Relaxed structures from a DFT study of interstitial Ta in Ga2O3 (R-3c)

They can include metastable forms and reference structures, such as a clean host or a free molecule. Learned potentials proposed many of the starting structures, and made any amorphous part.

A periodic cell (Ga32O48Ta, charge +3), relaxed in r2SCAN:
81
Lattice="-4.9855 -8.6352 0 -9.971 0 0 -4.9855 -2.8784 -8.9624" pbc="T T T"
Ga -14.964 -8.651 -8.575
Ga -9.963 -8.636 -8.572
Ga -12.475 -4.313 -8.575
O -13.952 -10.102 -7.755
O -8.968 -10.061 -7.811
O -16.693 -8.797 -7.811
O -11.725 -8.789 -7.792
O -14.217 -7.045 -7.792
O -9.212 -7.032 -7.752
O -11.459 -5.763 -7.793
O -6.637 -5.672 -7.751
O -14.237 -4.464 -7.753
O -9.071 -4.377 -7.75
O -6.736 -2.912 -7.751
O -11.74 -2.737 -7.811
Ga -7.475 -7.269 -7.016
Ga -12.469 -7.201 -6.952
Ga -10.038 -2.853 -7.015
Ga -4.934 -2.844 -7.015
Ga -7.483 -4.322 -6.545
Ga -17.454 -10.078 -6.402
Ga -12.464 -10.014 -6.334
Ga -14.905 -5.797 -6.334
Ga -10.034 -5.792 -6.333
O -15.702 -10.199 -5.587
O -10.688 -10.2 -5.646
O -8.254 -8.501 -5.587
O -15.953 -7.24 -5.645
O -10.762 -4.162 -5.649
O -13.447 -2.899 -5.584
O -13.221 -8.486 -5.547
O -10.979 -7.211 -5.546
O -13.201 -5.909 -5.547
O -8.259 -5.785 -5.504
O -5.832 -4.265 -5.511
O -8.36 -2.918 -5.507
Ga -14.936 -8.619 -4.74
Ga -10.002 -8.629 -4.74
Ga -12.463 -4.351 -4.741
Ga -7.487 -7.333 -4.2
Ga -10.09 -2.808 -4.2
Ga -4.868 -2.817 -4.198
Ga -12.466 -7.199 -4.106
Ta -7.482 -4.319 -3.912
O -6.457 -8.685 -3.371
O -6.549 -5.903 -3.402
O -9.318 -4.334 -3.408
O -11.775 -3.024 -3.371
O -6.575 -2.723 -3.403
O -4.214 -1.248 -3.371
O -11.468 -8.613 -3.304
O -14.189 -7.357 -3.303
O -9.201 -7.288 -3.336
O -11.743 -5.624 -3.304
O -4.05 -4.326 -3.337
O -9.195 -1.344 -3.335
Ga -2.497 -1.442 -2.653
Ga -10.043 -5.801 -2.425
Ga -4.917 -5.8 -2.422
Ga -7.486 -1.363 -2.424
Ga -14.956 -8.639 -1.921
Ga -9.979 -8.635 -1.921
Ga -12.469 -4.326 -1.922
Ga -7.48 -4.323 -1.451
O -8.21 -8.725 -1.165
O -3.309 -2.753 -1.163
O -10.928 -1.492 -1.163
O -13.236 -8.765 -1.066
O -10.73 -7.084 -1.066
O -13.437 -5.752 -1.064
O -5.751 -7.118 -1.021
O -8.535 -5.799 -0.978
O -5.674 -4.499 -0.977
O -10.765 -4.426 -1.023
O -8.232 -2.672 -0.978
O -5.929 -1.425 -1.022
Ga -12.468 -7.201 -0.279
Ga -7.493 -7.207 -0.231
Ga -9.972 -2.872 -0.231
Ga -4.982 -2.889 -0.231
Ga -2.495 -1.444 -0.034

A periodic cell (Ga32O48Ta, charge +1), relaxed in r2SCAN:
81
Lattice="-4.9855 -8.6352 0 -9.971 0 0 -4.9855 -2.8784 -8.9624" pbc="T T T"
Ga -9.968 -8.659 -8.697
Ga -12.482 -4.311 -8.697
Ga -7.466 -4.309 -8.701
Ga -14.953 -8.627 -8.277
O -8.991 -10.088 -7.859
O -9.174 -7.067 -7.944
O -11.516 -5.797 -7.938
O -14.205 -4.446 -7.857
O -9.236 -4.4 -7.943
O -6.718 -2.745 -7.872
O -13.923 -10.084 -7.805
O -16.727 -8.806 -7.805
O -11.65 -8.744 -7.775
O -14.212 -7.01 -7.786
O -6.542 -5.722 -7.782
O -11.717 -2.808 -7.777
Ga -7.488 -7.215 -7.053
Ga -4.988 -2.883 -7.056
Ga -12.468 -7.184 -7.033
Ga -9.949 -2.873 -7.042
Ga -9.975 -5.751 -6.805
Ga -17.457 -10.105 -6.433
Ga -12.433 -10.07 -6.438
Ga -14.966 -5.735 -6.427
O -8.201 -8.507 -5.658
O -8.459 -2.852 -5.651
O -10.727 -10.257 -5.619
O -15.696 -10.205 -5.632
O -13.205 -8.492 -5.619
O -15.949 -7.19 -5.619
O -10.824 -7.151 -5.567
O -13.217 -5.909 -5.635
O -8.334 -5.809 -5.573
O -10.726 -4.32 -5.556
O -5.72 -4.182 -5.613
O -13.465 -2.871 -5.608
Ga -9.917 -8.761 -4.842
Ga -14.95 -8.624 -4.791
Ga -12.563 -4.308 -4.806
Ga -7.417 -4.22 -4.817
Ga -12.575 -7.267 -4.188
Ga -7.346 -7.254 -4.199
Ta -9.946 -5.78 -4.182
Ga -4.987 -2.891 -4.184
Ga -9.985 -2.716 -4.204
O -9.127 -7.47 -3.505
O -11.852 -5.638 -3.456
O -8.955 -4.164 -3.506
O -6.469 -8.692 -3.378
O -11.468 -8.612 -3.387
O -14.264 -7.316 -3.374
O -6.757 -5.614 -3.386
O -4.034 -4.316 -3.37
O -11.694 -3.038 -3.387
O -6.711 -2.992 -3.365
O -4.23 -1.346 -3.365
O -9.184 -1.235 -3.373
Ga -2.485 -1.465 -2.552
Ga -5.011 -5.753 -2.546
Ga -7.471 -1.42 -2.548
Ga -9.971 -8.679 -1.964
Ga -7.458 -4.296 -1.956
Ga -14.959 -8.636 -1.932
Ga -12.497 -4.318 -1.948
Ga -9.973 -5.757 -1.829
O -8.228 -8.74 -1.17
O -5.728 -4.47 -1.164
O -8.269 -2.756 -1.158
O -3.238 -2.729 -1.162
O -5.996 -1.451 -1.161
O -13.22 -8.771 -1.125
O -5.749 -7.066 -1.136
O -13.436 -5.786 -1.143
O -10.956 -1.443 -1.131
O -10.706 -7.231 -0.936
O -8.34 -5.653 -0.916
O -10.866 -4.401 -0.912
Ga -4.984 -2.885 -0.491
Ga -12.492 -7.22 -0.275
Ga -7.451 -7.215 -0.284
Ga -9.974 -2.842 -0.273

A periodic cell (Ga32O48Ta, charge +5), relaxed in r2SCAN:
81
Lattice="-4.9855 -8.6352 0 -9.971 0 0 -4.9855 -2.8784 -8.9624" pbc="T T T"
Ga -14.954 -8.69 -8.618
Ga -9.916 -8.624 -8.616
Ga -12.49 -4.289 -8.616
O -11.731 -8.675 -7.896
O -14.091 -7.088 -7.9
O -11.535 -5.834 -7.897
O -13.912 -10.122 -7.782
O -8.949 -10.037 -7.825
O -16.662 -8.812 -7.826
O -9.195 -7.002 -7.782
O -6.613 -5.686 -7.811
O -14.254 -4.475 -7.781
O -9.075 -4.378 -7.808
O -6.712 -2.897 -7.809
O -11.747 -2.745 -7.824
Ga -7.445 -7.289 -7.06
Ga -10.05 -2.859 -7.059
Ga -4.908 -2.816 -7.059
Ga -12.451 -7.2 -6.787
Ga -7.466 -4.318 -6.683
Ga -17.437 -10.077 -6.41
Ga -12.467 -10.027 -6.382
Ga -14.892 -5.772 -6.382
Ga -9.995 -5.801 -6.382
O -10.71 -10.215 -5.661
O -15.932 -7.2 -5.662
O -10.712 -4.187 -5.661
O -15.665 -10.216 -5.617
O -8.234 -8.475 -5.616
O -13.457 -2.908 -5.615
O -13.194 -8.511 -5.544
O -10.947 -7.189 -5.543
O -13.213 -5.904 -5.545
O -8.221 -5.702 -5.525
O -5.894 -4.284 -5.527
O -8.286 -2.978 -5.524
Ga -14.925 -8.616 -4.766
Ga -9.987 -8.634 -4.766
Ga -12.443 -4.348 -4.767
Ga -7.481 -7.322 -4.208
Ga -10.056 -2.805 -4.208
Ga -4.858 -2.833 -4.205
Ta -7.465 -4.322 -4.053
Ga -12.45 -7.198 -4.033
O -6.438 -8.669 -3.414
O -9.197 -7.277 -3.372
O -4.038 -4.341 -3.372
O -11.744 -3.035 -3.413
O -9.164 -1.34 -3.37
O -4.213 -1.256 -3.411
O -11.462 -8.652 -3.321
O -14.202 -7.329 -3.32
O -6.679 -5.824 -3.28
O -11.69 -5.614 -3.321
O -9.159 -4.247 -3.277
O -6.558 -2.888 -3.281
Ga -2.478 -1.442 -2.725
Ga -9.983 -5.785 -2.438
Ga -4.939 -5.769 -2.438
Ga -7.477 -1.409 -2.437
Ga -14.931 -8.622 -1.953
Ga -9.982 -8.636 -1.953
Ga -12.445 -4.343 -1.953
O -8.204 -8.734 -1.224
O -3.285 -2.759 -1.224
O -10.92 -1.479 -1.224
O -13.225 -8.779 -1.082
O -10.703 -7.082 -1.084
O -8.469 -5.786 -1.054
O -13.434 -5.743 -1.082
O -5.706 -4.461 -1.054
O -8.233 -2.724 -1.053
O -5.726 -7.107 -1.04
O -10.748 -4.441 -1.042
O -5.93 -1.42 -1.04
Ga -7.473 -4.322 -0.509
Ga -12.454 -7.201 -0.305
Ga -7.473 -7.24 -0.308
Ga -9.992 -2.858 -0.309
Ga -4.945 -2.87 -0.311
Ga -2.486 -1.449 -0.127

A periodic cell (Ga32O48Ta, charge +2, atomic moments summing to 0.8 μB), relaxed in r2SCAN:
81
Lattice="-4.9855 -8.6352 0 -9.971 0 0 -4.9855 -2.8784 -8.9624" pbc="T T T"
Ga -9.967 -8.656 -8.695
Ga -12.477 -4.308 -8.695
Ga -7.464 -4.313 -8.697
Ga -14.953 -8.628 -8.319
O -8.986 -10.083 -7.859
O -9.173 -7.065 -7.939
O -11.509 -5.796 -7.936
O -14.204 -4.446 -7.858
O -9.235 -4.408 -7.941
O -6.716 -2.747 -7.867
O -13.931 -10.077 -7.805
O -16.714 -8.798 -7.804
O -11.654 -8.748 -7.779
O -14.215 -7.024 -7.789
O -6.535 -5.731 -7.787
O -11.709 -2.795 -7.787
Ga -12.468 -7.186 -7.026
Ga -7.486 -7.214 -7.034
Ga -9.947 -2.876 -7.033
Ga -4.984 -2.881 -7.049
Ga -9.977 -5.756 -6.798
Ga -17.45 -10.105 -6.432
Ga -12.433 -10.063 -6.432
Ga -14.972 -5.738 -6.425
O -8.2 -8.515 -5.664
O -13.223 -5.907 -5.651
O -8.456 -2.848 -5.666
O -15.696 -10.204 -5.619
O -10.724 -10.248 -5.616
O -13.222 -8.494 -5.615
O -15.957 -7.189 -5.607
O -10.847 -7.179 -5.577
O -8.325 -5.82 -5.579
O -10.723 -4.273 -5.578
O -5.72 -4.181 -5.608
O -13.463 -2.871 -5.613
Ga -9.912 -8.755 -4.828
Ga -14.965 -8.621 -4.781
Ga -12.563 -4.313 -4.811
Ga -7.424 -4.22 -4.811
Ga -12.581 -7.268 -4.192
Ga -7.376 -7.253 -4.182
Ta -9.976 -5.765 -4.221
Ga -4.983 -2.892 -4.182
Ga -9.978 -2.726 -4.199
O -9.145 -7.511 -3.511
O -11.879 -5.64 -3.464
O -8.934 -4.133 -3.495
O -6.473 -8.69 -3.369
O -11.481 -8.612 -3.375
O -14.27 -7.317 -3.371
O -6.766 -5.623 -3.372
O -4.033 -4.313 -3.36
O -11.69 -3.038 -3.378
O -6.698 -2.984 -3.362
O -4.227 -1.362 -3.357
O -9.188 -1.235 -3.369
Ga -5.012 -5.752 -2.547
Ga -2.486 -1.466 -2.549
Ga -7.471 -1.422 -2.549
Ga -9.965 -8.665 -1.978
Ga -12.481 -4.332 -1.964
Ga -7.471 -4.292 -1.977
Ga -14.959 -8.636 -1.933
Ga -9.936 -5.763 -1.896
O -8.229 -8.746 -1.154
O -5.74 -4.469 -1.161
O -3.229 -2.746 -1.156
O -5.989 -1.44 -1.157
O -13.217 -8.768 -1.122
O -5.748 -7.065 -1.129
O -13.434 -5.78 -1.138
O -8.264 -2.754 -1.149
O -10.955 -1.446 -1.128
O -10.689 -7.198 -0.935
O -8.349 -5.656 -0.907
O -10.839 -4.423 -0.926
Ga -4.983 -2.884 -0.493
Ga -12.485 -7.216 -0.276
Ga -7.448 -7.218 -0.273
Ga -9.974 -2.846 -0.272

A periodic cell (Ga32O48Ta, charge +4, atomic moments summing to 0.8 μB), relaxed in r2SCAN:
81
Lattice="-4.9855 -8.6352 0 -9.971 0 0 -4.9855 -2.8784 -8.9624" pbc="T T T"
Ga -14.967 -8.66 -8.576
Ga -9.954 -8.634 -8.576
Ga -12.481 -4.305 -8.577
O -13.94 -10.107 -7.76
O -8.966 -10.052 -7.8
O -16.687 -8.804 -7.799
O -11.72 -8.782 -7.805
O -14.214 -7.053 -7.806
O -9.213 -7.02 -7.757
O -11.468 -5.761 -7.806
O -6.644 -5.679 -7.767
O -14.248 -4.47 -7.759
O -9.075 -4.366 -7.767
O -6.726 -2.914 -7.767
O -11.748 -2.74 -7.799
Ga -7.473 -7.28 -7.02
Ga -10.049 -2.849 -7.019
Ga -4.925 -2.836 -7.021
Ga -12.469 -7.201 -6.947
Ga -7.482 -4.322 -6.609
Ga -17.454 -10.079 -6.388
Ga -12.462 -10.009 -6.345
Ga -14.902 -5.799 -6.345
Ga -10.038 -5.793 -6.343
O -15.69 -10.208 -5.585
O -10.703 -10.226 -5.621
O -13.224 -8.487 -5.557
O -8.252 -8.488 -5.585
O -15.968 -7.213 -5.62
O -10.977 -7.213 -5.555
O -13.201 -5.905 -5.557
O -10.73 -4.162 -5.621
O -13.46 -2.906 -5.584
O -8.257 -5.733 -5.494
O -5.875 -4.289 -5.499
O -8.316 -2.945 -5.497
Ga -14.937 -8.616 -4.748
Ga -10.004 -8.631 -4.747
Ga -12.46 -4.352 -4.748
Ga -7.492 -7.331 -4.181
Ga -10.084 -2.806 -4.181
Ga -4.869 -2.823 -4.181
Ga -12.467 -7.199 -4.113
Ta -7.481 -4.321 -3.999
O -6.453 -8.682 -3.376
O -11.772 -3.029 -3.375
O -4.219 -1.248 -3.375
O -11.471 -8.621 -3.312
O -14.194 -7.351 -3.311
O -9.211 -7.282 -3.346
O -6.631 -5.867 -3.295
O -11.735 -5.623 -3.312
O -9.245 -4.281 -3.297
O -4.05 -4.338 -3.348
O -6.567 -2.811 -3.298
O -9.184 -1.338 -3.346
Ga -2.497 -1.442 -2.67
Ga -10.051 -5.807 -2.428
Ga -4.909 -5.803 -2.428
Ga -7.486 -1.354 -2.428
Ga -14.954 -8.637 -1.925
Ga -9.981 -8.635 -1.925
Ga -12.469 -4.328 -1.926
Ga -7.48 -4.322 -1.332
O -8.206 -8.72 -1.178
O -3.314 -2.752 -1.177
O -10.928 -1.496 -1.176
O -13.238 -8.773 -1.06
O -10.723 -7.083 -1.06
O -13.442 -5.746 -1.058
O -5.739 -7.113 -1.021
O -8.513 -5.796 -1.014
O -5.687 -4.48 -1.015
O -10.768 -4.44 -1.023
O -8.243 -2.692 -1.015
O -5.939 -1.417 -1.021
Ga -12.468 -7.2 -0.272
Ga -7.479 -7.214 -0.239
Ga -9.989 -2.881 -0.24
Ga -4.981 -2.873 -0.238
Ga -2.497 -1.444 -0.075

A periodic cell (Ga32O48Ta, charge +4, atomic moments summing to 0.8 μB), relaxed in r2SCAN:
81
Lattice="-4.9855 -8.6352 0 -9.971 0 0 -4.9855 -2.8784 -8.9624" pbc="T T T"
Ga -12.46 -10.028 -8.79
Ga -14.973 -8.58 -8.66
Ga -7.473 -4.266 -8.664
Ga -9.938 -8.572 -8.633
Ga -12.477 -4.221 -8.642
O -9.013 -10.038 -7.881
O -16.716 -8.72 -7.909
O -14.171 -7.015 -7.901
O -9.239 -6.964 -7.897
O -11.494 -5.684 -7.864
O -6.469 -5.692 -7.894
O -9.215 -4.339 -7.869
O -11.71 -2.661 -7.853
O -14.214 -4.38 -7.85
O -14.013 -9.955 -7.714
O -11.632 -8.689 -7.737
O -6.752 -2.752 -7.705
Ga -7.485 -7.13 -7.256
Ga -12.465 -7.107 -7.011
Ga -10.003 -2.81 -7.001
Ga -4.965 -2.825 -6.995
Ga -17.459 -10.027 -6.458
Ga -14.936 -5.687 -6.46
Ga -10.009 -5.673 -6.446
Ga -12.462 -9.999 -6.192
O -8.308 -8.44 -5.736
O -15.903 -7.18 -5.721
O -8.214 -5.765 -5.733
O -10.707 -10.157 -5.559
O -15.756 -10.124 -5.575
O -13.209 -8.41 -5.561
O -10.929 -7.104 -5.578
O -13.228 -5.826 -5.608
O -5.733 -4.161 -5.557
O -10.73 -4.116 -5.603
O -13.456 -2.804 -5.597
O -8.508 -2.797 -5.551
Ga -7.488 -4.223 -4.904
Ga -14.951 -8.576 -4.799
Ga -9.982 -8.57 -4.79
Ga -12.475 -4.248 -4.806
Ga -7.486 -7.133 -4.65
Ga -12.477 -7.118 -4.211
Ga -9.998 -2.812 -4.194
Ga -4.972 -2.788 -4.183
O -11.443 -8.515 -3.364
O -6.645 -8.522 -3.374
O -14.226 -7.307 -3.354
O -9.086 -7.174 -3.374
O -11.78 -5.557 -3.369
O -8.978 -4.309 -3.37
O -11.7 -2.985 -3.361
O -6.756 -2.861 -3.397
O -9.264 -1.223 -3.366
O -6.71 -5.742 -3.34
O -4.018 -4.218 -3.348
O -4.235 -1.202 -3.331
Ga -10.099 -5.701 -2.581
Ga -4.872 -5.708 -2.597
Ga -2.502 -1.473 -2.57
Ga -7.498 -1.27 -2.569
Ga -7.492 -7.213 -2.233
Ta -7.456 -4.189 -1.967
Ga -14.909 -8.626 -1.913
Ga -10.039 -8.626 -1.906
Ga -12.474 -4.252 -1.939
O -10.703 -6.996 -1.154
O -8.307 -2.593 -1.17
O -13.195 -8.681 -1.132
O -8.255 -8.578 -1.096
O -5.874 -7.092 -1.122
O -8.334 -5.834 -1.093
O -13.49 -5.705 -1.132
O -10.7 -4.412 -1.146
O -5.737 -4.402 -1.119
O -3.254 -2.665 -1.126
O -11 -1.362 -1.144
O -6.003 -1.405 -1.12
Ga -12.457 -7.127 -0.318
Ga -9.993 -2.805 -0.303
Ga -4.976 -2.77 -0.267

A periodic cell (Ga76O114Ta, charge +3), relaxed in r2SCAN:
191
Lattice="7.4783 10.0743 4.4812 12.4638 -1.4392 -4.4812 -4.9855 11.5135 -4.4812" pbc="T T T"
O 8.486 11.439 -7.857
O 8.24 8.492 -7.834
O 5.752 10.218 -7.848
Ga 7.483 10.049 -6.999
Ga 7.453 7.204 -6.439
Ga 4.996 11.493 -6.425
Ga 9.985 11.492 -6.432
O 9.173 4.495 -5.685
O 11.59 5.734 -5.571
O 6.497 5.764 -5.611
O 4.228 7.063 -5.589
O 9.233 7.085 -5.627
O 1.721 8.727 -5.581
O 6.725 8.759 -5.598
O 11.707 8.781 -5.595
O 3.998 10.065 -5.619
O 8.994 10.072 -5.594
O 1.726 11.364 -5.611
O 6.729 11.365 -5.608
O 11.72 11.385 -5.606
O 4.212 13.053 -5.605
O 9.239 13.069 -5.601
O 11.518 14.393 -5.606
O 6.444 14.328 -5.523
O 9.298 15.688 -5.526
Ga 7.445 4.307 -4.788
Ga 4.986 8.636 -4.789
Ga -0.027 8.694 -4.811
Ga 9.98 8.665 -4.76
Ga 2.48 12.934 -4.787
Ga 7.502 12.9 -4.776
Ga 12.486 12.95 -4.787
Ga 10.009 17.315 -4.776
Ga 12.47 1.264 -4.229
Ga 4.99 5.765 -4.193
Ga 9.814 5.835 -4.225
Ga -2.504 10.076 -4.191
Ga 2.497 10.077 -4.209
Ga 7.48 10.059 -4.18
Ga 12.464 10.092 -4.193
Ga 4.968 14.354 -4.151
Ga 10.014 14.399 -4.155
Ga 12.476 18.722 -4.184
Ta 12.464 4.317 -3.977
O 13.397 2.736 -3.475
O 10.628 4.301 -3.471
O 13.368 5.914 -3.472
O 8.461 0.007 -3.363
O 10.748 1.331 -3.372
O 8.191 3.003 -3.373
O 5.939 4.315 -3.368
O 3.221 5.602 -3.36
O 8.153 5.641 -3.374
O 5.724 7.329 -3.355
O 10.732 7.296 -3.371
O -1.478 8.625 -3.359
O 8.463 8.62 -3.364
O 3.492 8.651 -3.39
O 13.458 8.672 -3.372
O 0.753 9.906 -3.372
O 5.748 9.941 -3.367
O 10.73 9.938 -3.36
O -1.722 11.623 -3.368
O 3.244 11.635 -3.375
O 8.241 11.635 -3.359
O 13.224 11.654 -3.378
O 0.987 12.938 -3.378
O 10.958 12.951 -3.357
O -1.709 14.227 -3.374
O 8.241 14.25 -3.395
O 3.243 14.257 -3.356
O 13.228 14.264 -3.375
O 5.726 15.963 -3.394
O 15.689 15.972 -3.387
O 8.467 17.282 -3.394
O 13.444 17.282 -3.366
O 10.732 18.59 -3.36
O 0.757 7.157 -3.31
O 5.967 12.922 -3.346
O 10.754 15.977 -3.347
Ga 7.477 15.832 -2.705
Ga 4.989 2.867 -2.552
Ga -2.56 7.249 -2.583
Ga 2.571 7.227 -2.587
Ga 14.943 11.513 -2.55
Ga 9.885 2.828 -2.482
Ga 15.045 2.83 -2.487
Ga 7.449 7.205 -2.518
Ga 12.458 7.291 -2.482
Ga 0.006 11.52 -2.548
Ga 4.975 11.497 -2.541
Ga 9.979 11.51 -2.542
Ga 2.484 15.825 -2.542
Ga 12.483 15.833 -2.541
Ga 9.97 20.158 -2.545
Ga -0.004 5.756 -2.11
Ga 4.981 0.004 -1.969
Ga 5.003 8.654 -1.961
Ga 2.487 12.944 -1.968
Ga 7.472 12.924 -1.968
Ga 12.468 12.956 -1.968
Ga 4.963 17.294 -1.966
Ga 9.998 17.279 -1.967
Ga 2.546 4.258 -1.918
Ga 7.451 4.317 -1.949
Ga 9.946 8.64 -1.939
Ga 0.023 8.711 -1.92
Ga 14.964 8.654 -1.949
Ga 17.365 12.934 -1.92
Ga 0.017 17.29 -1.944
Ga 12.463 4.317 -1.498
O 1.49 2.819 -1.205
O 1.797 8.516 -1.205
O 6.668 14.516 -1.201
O 9.021 15.787 -1.2
O 6.743 17.192 -1.201
O 4.232 1.572 -1.147
O 6.493 2.865 -1.126
O 4.244 4.177 -1.116
O 9.19 4.176 -1.117
O -0.794 4.292 -1.091
O 1.662 5.804 -1.092
O 6.717 5.885 -1.113
O 16.708 5.902 -1.128
O 4.013 7.169 -1.15
O 8.968 7.201 -1.125
O 13.975 7.221 -1.118
O 6.713 8.507 -1.117
O 11.69 8.535 -1.123
O 16.693 8.51 -1.115
O 4.234 10.201 -1.13
O 9.207 10.216 -1.136
O 14.192 10.213 -1.125
O 1.505 11.511 -1.145
O 6.492 11.517 -1.108
O 11.47 11.534 -1.128
O 16.45 11.505 -1.115
O 4.212 12.797 -1.129
O 14.201 12.819 -1.146
O 9.188 12.855 -1.099
O 1.759 14.522 -1.128
O 11.737 14.523 -1.129
O 4.045 15.84 -1.099
O 1.75 17.141 -1.136
O 4.231 18.844 -1.106
O 6.481 20.176 -1.128
O 11.677 5.964 -1.042
Ga 2.519 1.416 -0.308
Ga 5.006 5.73 -0.281
Ga 9.913 5.766 -0.294
Ga 2.498 10.107 -0.306
Ga 7.474 10.073 -0.305
Ga 12.455 10.097 -0.306
Ga 17.414 10.069 -0.28
Ga 4.948 14.342 -0.333
Ga 10.032 14.386 -0.329
Ga 2.49 18.716 -0.304
Ga 7.476 15.832 -0.083
Ga 5.002 2.863 0.285
Ga 7.463 7.2 0.301
Ga 12.438 7.231 0.329
Ga 2.641 7.288 0.25
Ga 4.986 11.507 0.288
Ga 9.97 11.509 0.275
Ga 14.937 11.507 0.288
Ga 2.488 15.837 0.275
O 5.735 4.445 1.118
O 3.446 5.764 1.107
O 8.448 5.755 1.123
O 5.726 7.069 1.115
O 10.698 7.084 1.136
O 3.299 8.824 1.105
O 8.224 8.762 1.114
O 13.218 8.772 1.123
O 5.975 10.089 1.127
O 10.945 10.082 1.106
O 3.256 11.406 1.114
O 8.236 11.362 1.092
O 13.205 11.383 1.103
O 5.731 13.119 1.12
O 10.694 13.104 1.109
O 3.506 14.409 1.108
O 8.31 14.475 1.172
O 5.885 15.789 1.171
Ga 9.957 8.654 1.941
Ga 7.463 12.871 1.896
Ga 5.008 8.653 1.958
Ga 7.483 10.053 2.521
O 6.693 11.65 3.333
O 6.502 8.644 3.362
O 9.208 9.943 3.351
